PbZnSe2 (P63mc)

PbZnSe2 was modelled from PbHgSe2 (P63mc; itself made from InSe by substitution) by replacing Hg by Zn.

We optimised the atoms and lattice with plane-wave rVV10 in our DFT code, keeping the symmetry. We then ran the hybrid HSE06@PBE (GPAW) and GLLB-SC (GPAW) on the result.

Computing times, on virtual CPUs of a shared Intel Xeon (Granite Rapids) server
Method | k-points | One run
rVV10 (our DFT code) | 6×6×2 | not given
GLLB-SC (GPAW) | 6×6×2 | 44 s on 2 CPUs
HSE06@PBE (GPAW) | 4×4×1 | 73 s on 2 CPUs
One run is the wall time to compute the 8-atom cell from scratch, at fixed geometry with those k-points, plus any analysis of its bands, orbitals and charges, which differs between methods.

Spin-orbit coupling is left out of the properties listed below, though the crystal holds Pb. In rVV10, the valence edge lies off the points of symmetry and was only roughly located, which at times puts the hole mass 10% or more off. The geometry comes from the rVV10 functional, which tends to make lattice constants too large, by up to about 3%.

Property | Method and value
Band gap (eV) | rVV10 gives 0.56, HSE06@PBE gives 1.21, GLLB-SC gives 1.53
Formation energy (eV/atom) | rVV10 gives −0.512
Volume per atom (Å³) | rVV10 gives 28.31
Harmonic-mean electron mass (m_e) | rVV10 gives 0.247
Harmonic-mean hole mass (m_e) | rVV10 gives 0.76
Highest TO phonon at Γ (cm⁻¹) | rVV10 gives 218

In rVV10 the gap is indirect; the valence edge is mainly Se p.

At 0 K, rVV10 finds no imaginary vibration at the zone centre.

The crystal is hexagonal, P63mc (No. 186), with a = 4.118 Å, c = 15.417 Å. Its sites are Se 2b (2/3, 1/3, 0.0691), 2b (2/3, 1/3, 0.3504); Zn 2b (1/3, 2/3, 0.4056); Pb 2b (1/3, 2/3, 0.1749). Zn has 4 Se at 2.52 to 2.53 Å; Pb has 3 Se at 2.88 Å.